Relaxed structures: CuO

In CuO, one Cu atom in 16 was replaced by Li or In. All runs used one cell of 32 atoms, in which the atoms and the lattice relaxed.

Li substituting for Cu in CuO (P42/mmc), 1 in 16, relaxed in PBE (VASP):
{"group": "Fmmm", "cell": {"a": 10.307, "b": 11.754, "c": 11.796}, "sites": [["Cu", "4a", 0, 0, 0], ["Cu", "8c", 0, 0.25, 0.25], ["Cu", "8h", 0, 0.2453, 0], ["Cu", "8i", 0, 0, 0.2527], ["Cu", "32p", 0.2496, 0.1243, 0.3738], ["Li", "4b", 0, 0, 0.5], ["O", "16n", 0.1232, 0, 0.124], ["O", "16n", 0.1285, 0, 0.3692], ["O", "32p", 0.1253, 0.2495, 0.1247]]}

In substituting for Cu in CuO (P42/mmc), 1 in 16, relaxed in PBE (VASP):
{"group": "Fmmm", "cell": {"a": 10.435, "b": 11.826, "c": 11.981}, "sites": [["Cu", "4b", 0, 0, 0.5], ["Cu", "8c", 0, 0.25, 0.25], ["Cu", "8h", 0, 0.2498, 0], ["Cu", "8i", 0, 0, 0.2547], ["Cu", "32p", 0.246, 0.1266, 0.3735], ["In", "4a", 0, 0, 0], ["O", "16n", 0.1235, 0, 0.3796], ["O", "16n", 0.1316, 0, 0.1373], ["O", "32p", 0.1239, 0.2477, 0.1252]]}
